Relaxed structures: MoSnS4

Hydrostatic pressure was applied to MoSnS4. The atoms and the lattice relaxed at each pressure.

MoSnS4 (Cmmm), unstable to distortion according to a learned potential, relaxed in r2SCAN (VASP):
{"group": "Cmmm", "cell": {"a": 8.047, "b": 8.129, "c": 3.881}, "sites": [["Mo", "2c", 0, 0.5, 0.5], ["S", "4g", 0.1803, 0.5, 0], ["S", "4j", 0, 0.2075, 0.5], ["Sn", "2a", 0, 0, 0]]}

MoSnS4 (Cmmm), at 1 GPa, relaxed in r2SCAN (VASP):
{"group": "Cmmm", "cell": {"a": 8.006, "b": 8.098, "c": 3.873}, "sites": [["Mo", "2c", 0, 0.5, 0.5], ["S", "4g", 0.1806, 0.5, 0], ["S", "4j", 0, 0.2073, 0.5], ["Sn", "2a", 0, 0, 0]]}

MoSnS4 (Cmmm), at 1 GPa, relaxed in PBEsol (VASP):
{"group": "Cmmm", "cell": {"a": 7.931, "b": 8.034, "c": 3.872}, "sites": [["Mo", "2c", 0, 0.5, 0.5], ["S", "4g", 0.1786, 0.5, 0], ["S", "4j", 0, 0.2083, 0.5], ["Sn", "2a", 0, 0, 0]]}

MoSnS4 (Cmmm), at 2 GPa, relaxed in r2SCAN (VASP):
{"group": "Cmmm", "cell": {"a": 7.969, "b": 8.069, "c": 3.867}, "sites": [["Mo", "2c", 0, 0.5, 0.5], ["S", "4g", 0.1809, 0.5, 0], ["S", "4j", 0, 0.2071, 0.5], ["Sn", "2a", 0, 0, 0]]}

MoSnS4 (Cmmm), at 2 GPa, relaxed in PBEsol (VASP):
{"group": "Cmmm", "cell": {"a": 7.892, "b": 8.003, "c": 3.866}, "sites": [["Mo", "2c", 0, 0.5, 0.5], ["S", "4g", 0.1789, 0.5, 0], ["S", "4j", 0, 0.208, 0.5], ["Sn", "2a", 0, 0, 0]]}

MoSnS4 (Cmmm), at 3 GPa, relaxed in r2SCAN (VASP):
{"group": "Cmmm", "cell": {"a": 7.934, "b": 8.041, "c": 3.86}, "sites": [["Mo", "2c", 0, 0.5, 0.5], ["S", "4g", 0.1812, 0.5, 0], ["S", "4j", 0, 0.2069, 0.5], ["Sn", "2a", 0, 0, 0]]}

MoSnS4 (Cmmm), at 3 GPa, relaxed in PBEsol (VASP):
{"group": "Cmmm", "cell": {"a": 7.855, "b": 7.973, "c": 3.86}, "sites": [["Mo", "2c", 0, 0.5, 0.5], ["S", "4g", 0.1792, 0.5, 0], ["S", "4j", 0, 0.2077, 0.5], ["Sn", "2a", 0, 0, 0]]}
